Crystal record: SrCuSi3 (I4mm)

SrCuSi3 was built from SrCuGe3 (I4mm) by replacing Ge by Si.

Method
The geometry is from r2SCAN (our DFT code, 500 eV cutoff) under symmetry constraints. Values from the hybrid HSE06 (our DFT code) follow a separate relaxation.

Computing times, on virtual CPUs of a shared AMD EPYC server
Method | k-points | One run
r2SCAN (our DFT code) | 8×8×8 | 33 s on 1 CPU
OFR2 (VASP) | 8×8×8 | not given
rSCAN (VASP) | 8×8×8 | not given
HSE06 (our DFT code) | 7×7×7 | 63 s on 2 CPUs
One run is the wall time to compute the 5-atom cell from scratch, at fixed geometry with those k-points, plus any analysis of its bands, orbitals and charges, which differs between methods.

The plasma energy is the unscreened one, from the bands' slopes on the Fermi surface, which was sampled on a fine grid of its own, and not on the k-mesh. It is not the plasmon's energy, which is shifted by transitions between bands. Among metals that have been measured, Drude fits to optical data mostly come within 10% of such values for simple and noble metals. They are up to about 40% lower for transition metals and their compounds, and lower still for strongly correlated ones. The mean over directions is a root mean square, and can be far from the value in any one direction: here the values in the basal plane and along c differ by a factor of up to 2.7. The resistivity is only the part that phonons cause in a perfect, ordered crystal, by the Boltzmann equation with harmonic phonons and no thermal expansion. In tests, half of 74 compounds measured 1.1 to 2 times r2SCAN's value, or 1.2 to 2.1 times PBEsol's, in part from their defects. A quarter measured more, carbides often several times as much, and a few about a third less than was computed. The mean over directions is the inverse of the mean conductivity, and is near a polycrystal's value. HSE06 tends to make a metal's bands too wide and its moments too large, so a GGA is often nearer to measurement.

Structure
The crystal is tetragonal (I4mm). Its primitive cell in POSCAR format:
SrCuSi3
1.0
0 -4.2646 0
-4.2646 0 0
2.1323 -2.1323 -4.9265
Cu Si Sr
1 3 1
Direct
0.3616 0.6384 0.2767
0.6102 0.3898 0.7797
0.7448 0.7552 0.5104
0.2448 0.2552 0.5104
0.9964 0.0036 0.0072

Properties
Method | Formation energy (eV/atom) | Volume per atom (Å³) | Resistivity from phonons at 300 K (mean over directions), in μΩ cm | Drude plasma energy (mean over directions), in eV
r2SCAN | −0.283 | 17.92 | 15.0 | 5.35
HSE06 | −0.231 | 18.06 | n/a | n/a

It has no band gap in r2SCAN. It has none in HSE06 either.

Stability
At 0 K, r2SCAN finds no imaginary vibration in a supercell of 135 atoms.